Trigonal MoSn3S4Se4 from first principles

The starting structure is that of SnS2 (P6_3mc), with 1/2 of the S replaced by Se and 1/4 of the Sn replaced by Mo in one ordered arrangement.

How was it computed?
rev-vdW-DF2: plane-wave DFT (VASP), gave the structure
r2SCAN+rVV10: meta-GGA DFT (VASP), relaxed for itself
SCAN+rVV10: meta-GGA DFT (VASP), at the rev-vdW-DF2 geometry

Computing times, on virtual CPUs of a shared Intel Xeon server
Method | k-points | One run
rev-vdW-DF2 (VASP) | 11×11×2 | not given
r2SCAN+rVV10 (VASP) | 11×11×2 | not given
SCAN+rVV10 (VASP) | 11×11×2 | not given
HSE06 (VASP) | 6×6×1 | not given
PBEsol+DMFT (w2dynamics) | 10×10×2 | 11 min on 8 CPUs
One run is the wall time to compute the 12-atom cell from scratch, at fixed geometry with those k-points, plus any analysis of its bands, orbitals and charges, which differs between methods. DMFT's k-points and times are for primitive cells, which can have fewer atoms, and one run covers its bands and all the iterations of its loop.

A machine-learned potential finds that this structure, once disturbed, distorts and gains at least 33 meV per atom. The formation energy's elemental references include the S8 molecule. SCAN+rVV10 is the meta-GGA SCAN with nonlocal correlation for dispersion forces. The density of states is a broadened average over interpolated bands, and can be 20% or more from the value at the Fermi level itself.

Where are the atoms?
The crystal is trigonal (P3m1). Its primitive cell in fractional coordinates:
a, b, c = 3.671, 3.671, 24.064 Å; α, β, γ = 90°, 90°, 120°
S 0.3333 0.6667 0.2561
S 0.6667 0.3333 0.6211
S 0.3333 0.6667 0.5099
S 0.3333 0.6667 0.7363
Se 0 0 0.3872
Se 0.6667 0.3333 0.1321
Se 0.3333 0.6667 0.9939
Se 0 0 0.8674
Mo 0 0 0.5657
Sn 0.6667 0.3333 0.3186
Sn 0 0 0.0632
Sn 0.6667 0.3333 0.7985

What does the calculation predict?
Property | rev-vdW-DF2 | r2SCAN+rVV10 | SCAN+rVV10
Formation energy (eV/atom) | −0.379 | −0.450 | n/a
Volume per atom (Å³) | 23.40 | 23.50 | n/a
Density of states within 0.4 eV of E_F (states/eV per atom) | 0.38 | 0.31 | 0.33

It has no band gap in rev-vdW-DF2, and the states at the Fermi level are mainly Mo d. Dynamical mean-field theory (PBEsol+DMFT in w2dynamics; U = 3.2 eV and J = 0.53 eV on Mo d; a static U of 3 eV on S p and 3 eV on Se p) describes the paramagnet at 600 K. Such results depend on U and J, and some true Mott insulators stay metals. The paramagnet is a metal whose quasiparticles are damped, so its mass enhancement is rough. It has a mass enhancement of 1.9 and unscreened d moments of up to 1.3 μB.